Crystal record: MnV2RuO6 (R3)

MnV2RuO6 was built from TiV2RuO6 (R3; itself made from TiVO3 by substitution) by replacing Ti by Mn.

Structure relaxed by r2SCAN in the program VASP. Relaxed separately: PBEsol (Quantum ESPRESSO) and the machine-learned potential PET-OMat-S.

Computing times, on virtual CPUs of a shared Intel Xeon server
Method | k-points | One run
r2SCAN (VASP) | 8×8×8 | not given
PBEsol (Quantum ESPRESSO) | 8×8×8 | 3.6 min on 16 CPUs
HSE06 (VASP) | 4×4×4 | not given
PET-OMat-S | n/a | under 1 s on 1 CPU
One run is the wall time to compute the 10-atom cell from scratch, at fixed geometry with those k-points, plus any analysis of its bands, orbitals and charges, which differs between methods.

r2SCAN tends to overstate a metal's moments. r2SCAN often misses the gap of magnetic compounds like this one. The formation energy's elemental references include antiferromagnetic fcc Mn. Bulk MnV2RuO6 was computed with parallel spins. At its relaxed geometry under PBEsol, the lower of two antiparallel starts ends within 15 meV per magnetic atom, so the true order is left open. That test may not hold for r2SCAN, which finds much larger moments.

The crystal is trigonal (R3). Its primitive cell in POSCAR format:
MnV2RuO6
1.0
2.5094 1.4488 4.6506
-2.5094 1.4488 4.6506
0 -2.8976 4.6506
O Mn V Ru
6 1 2 1
Direct
0.2342 0.568 0.9484
0.568 0.9484 0.2342
0.9484 0.2342 0.568
0.4451 0.075 0.7351
0.075 0.7351 0.4451
0.7351 0.4451 0.075
0.1464 0.1464 0.1464
0.3453 0.3453 0.3453
0.8464 0.8464 0.8464
0.6561 0.6561 0.6561

Formation energy (eV/atom): r2SCAN gives −2.134, PBEsol gives −1.828
Spin moment per atom (μB): r2SCAN gives 0.70, PBEsol gives 0.70
Volume per atom (Å³): r2SCAN gives 10.14, PBEsol gives 9.85, PET-OMat-S gives 10.96
Bulk modulus (GPa): PET-OMat-S gives 164

It has no band gap in r2SCAN.

At 0 K, PET-OMat-S finds no imaginary vibration in a supercell of 80 atoms.